Relaxed structures: InGaAl2P4

One point defect at a time was put into InGaAl2P4: Al vacancy (site 1 of 2); Ga-on-P antisite (next to 3 Al and 1 Ga); P-on-Ga antisite. The perfect cell has 32 atoms. Its lattice was held, and the atoms relaxed.

InGaAl2P4 (R3m), relaxed in PBEsol (VASP):
{"group": "R3m", "cell": {"a": 3.931, "c": 38.642}, "sites": [["Al", "3a", 0, 0, 0.0025], ["Al", "3a", 0, 0, 0.7501], ["Ga", "3a", 0, 0, 0.4975], ["In", "3a", 0, 0, 0.2493], ["P", "3a", 0, 0, 0.1837], ["P", "3a", 0, 0, 0.4364], ["P", "3a", 0, 0, 0.6887], ["P", "3a", 0, 0, 0.9417]]}

A neutral Ga-on-P antisite (next to 3 Al and 1 Ga) in InGaAl2P4 (R3m), 32-atom cell, spin-polarized, relaxed in PBEsol (VASP):
{"group": "R3m", "cell": {"a": 7.862, "c": 38.642}, "sites": [["Al", "3a", 0, 0, 0.2498], ["Al", "3a", 0, 0, 0.5011], ["Al", "9b", 0.0134, 0.5067, 0.2482], ["Al", "9b", 0.167, 0.334, 0.8357], ["Ga", "3a", 0, 0, 0.9378], ["Ga", "3a", 0, 0, 0.9991], ["Ga", "9b", 0.0008, 0.5004, 0.9984], ["In", "3a", 0, 0, 0.7495], ["In", "9b", 0.1671, 0.3342, 0.083], ["P", "3a", 0, 0, 0.1887], ["P", "3a", 0, 0, 0.4413], ["P", "3a", 0, 0, 0.684], ["P", "9b", 0.002, 0.501, 0.937], ["P", "9b", 0.003, 0.5015, 0.1875], ["P", "9b", 0.1668, 0.3336, 0.7751], ["P", "9b", 0.1673, 0.3346, 0.018]]}

A neutral P-on-Ga antisite in InGaAl2P4 (R3m), 32-atom cell, relaxed in PBEsol (VASP):
{"group": "R3m", "cell": {"a": 7.862, "c": 38.642}, "sites": [["Al", "3a", 0, 0, 0.2498], ["Al", "3a", 0, 0, 0.5034], ["Al", "9b", 0.0001, 0.5001, 0.5025], ["Al", "9b", 0.0007, 0.5004, 0.2512], ["Ga", "9b", 0.1676, 0.3352, 0.3303], ["In", "3a", 0, 0, 0.749], ["In", "9b", 0.0001, 0.5001, 0.7486], ["P", "3a", 0, 0, 0.1885], ["P", "3a", 0, 0, 0.4418], ["P", "3a", 0, 0, 0.6833], ["P", "3a", 0, 0, 0.9398], ["P", "3a", 0, 0, 0.9986], ["P", "9b", 0.0008, 0.5004, 0.9361], ["P", "9b", 0.1668, 0.3336, 0.7747], ["P", "9b", 0.1672, 0.3344, 0.0156], ["P", "9b", 0.1679, 0.3359, 0.5229]]}
